Relaxed structures: Ag3VS3Se

One point defect at a time was put into Ag3VS3Se: Ag vacancy; V interstitial; Ag interstitial. The perfect cell has 32 atoms. Its lattice was held, and the atoms relaxed.

Ag3VS3Se (R3m), relaxed in PBEsol:
{"group": "R3m", "cell": {"a": 8.454, "c": 9.954}, "sites": [["Ag", "9b", 0.1672, 0.3344, 0.6648], ["S", "9b", 0.0467, 0.5233, 0.574], ["Se", "3a", 0, 0, 0.5905], ["V", "3a", 0, 0, 0.8318]]}

A neutral Ag vacancy in Ag3VS3Se (R3m), 32-atom cell, relaxed in PBEsol:
31
Lattice="0 0 9.9535 -8.4543 4.8811 -3.3178 -8.4543 -4.8811 3.3178" pbc="T T T"
Ag -8.44 2.512 0.073
S -10.254 1.056 0.919
S -6.641 1.054 0.942
S -1.815 1.048 1.099
V -8.453 0.001 1.675
V -0.003 0.002 1.67
Ag -8.528 -2.488 3.339
Ag -10.579 1.22 3.338
Ag -14.849 1.172 3.391
Ag -6.272 1.168 3.366
Se -0.188 0.109 3.984
Se -8.451 -0.016 4.06
S -6.636 -3.824 4.248
S -4.081 0.426 4.185
S -6.039 3.486 4.237
S -12.688 0.343 4.26
V -12.682 2.439 4.992
V -4.22 2.436 4.99
Ag -4.242 -0.028 6.576
Ag -12.601 -0.034 6.684
Ag -6.346 3.664 6.661
Se -12.666 2.446 7.378
Se -4.213 2.432 7.388
S -10.863 -1.56 7.502
S -6.041 -1.41 7.554
S -2.425 -1.389 7.555
S -8.46 2.777 7.566
Ag -10.551 -1.194 9.894
Ag -6.346 -1.21 9.973
Ag -2.109 -1.133 9.975
S -8.464 -2.086 10.873

A neutral V interstitial in Ag3VS3Se (R3m), 32-atom cell, spin-polarized, relaxed in PBEsol:
33
Lattice="0 0 9.9535 -8.4543 4.8811 -3.3178 -8.4543 -4.8811 3.3178" pbc="T T T"
Ag -8.389 2.385 0.003
S -6.636 0.909 0.899
S -14.964 1 0.9
S -10.25 1.076 0.938
V -16.813 -0.047 1.621
V -8.472 -0.049 1.699
Ag -14.707 1.204 3.321
Ag -6.266 1.169 3.3
Ag -10.476 1.396 3.352
Ag -8.289 -2.391 3.459
Se -16.853 -0.023 4.016
S -10.217 -3.855 4.072
Se -8.424 0.055 4.111
S -4.143 0.292 4.17
S -12.552 0.424 4.216
Ag -10.505 -3.689 6.566
Ag -12.593 -0.026 6.618
Ag -4.283 -0.049 6.574
Ag -10.521 3.506 6.777
Se -12.707 2.4 7.429
S -14.398 -1.441 7.52
S -10.771 -1.426 7.488
S -8.341 2.71 7.536
S -6.049 -1.41 7.574
S -2.331 -1.169 7.636
V -12.58 -2.49 8.26
V -4.186 -2.388 8.335
Ag -14.732 -1.248 9.905
Ag -10.546 -1.134 9.892
Ag -6.44 -1.375 9.988
Se -12.545 -2.511 10.753
S -8.6 -2.265 10.954
V -10.427 -3.734 11.643

A neutral Ag interstitial in Ag3VS3Se (R3m), 32-atom cell, spin-polarized, relaxed in PBEsol:
33
Lattice="0 0 9.9535 -8.4543 4.8811 -3.3178 -8.4543 -4.8811 3.3178" pbc="T T T"
V -8.454 4.726 -1.717
Ag -8.46 2.245 -0.096
Se -8.459 4.681 0.696
S -1.821 0.895 0.845
S -15.083 0.892 0.853
S -10.271 0.936 0.921
S -6.642 0.944 0.921
V -8.454 -0.081 1.707
Ag -14.856 1.136 3.281
Ag -10.617 1.131 3.318
Ag -6.297 1.14 3.318
Ag -2.058 1.139 3.271
Ag -8.448 -2.474 3.464
Se -8.455 0.013 4.172
S -12.752 0.278 4.178
S -4.161 0.28 4.17
S -10.952 3.416 4.163
S -5.957 3.421 4.171
V -12.757 2.37 4.933
V -4.151 2.37 4.933
Ag -8.454 -1.773 6.26
Ag -12.593 -0.091 6.585
Ag -4.315 -0.097 6.576
Ag -10.556 3.52 6.566
Ag -6.347 3.517 6.575
Se -4.195 2.349 7.327
Se -12.709 2.358 7.327
S -10.725 -1.421 7.508
S -6.183 -1.421 7.507
S -8.454 2.623 7.459
Ag -10.507 -1.336 9.956
Ag -6.396 -1.326 9.955
S -8.45 -2.195 10.984
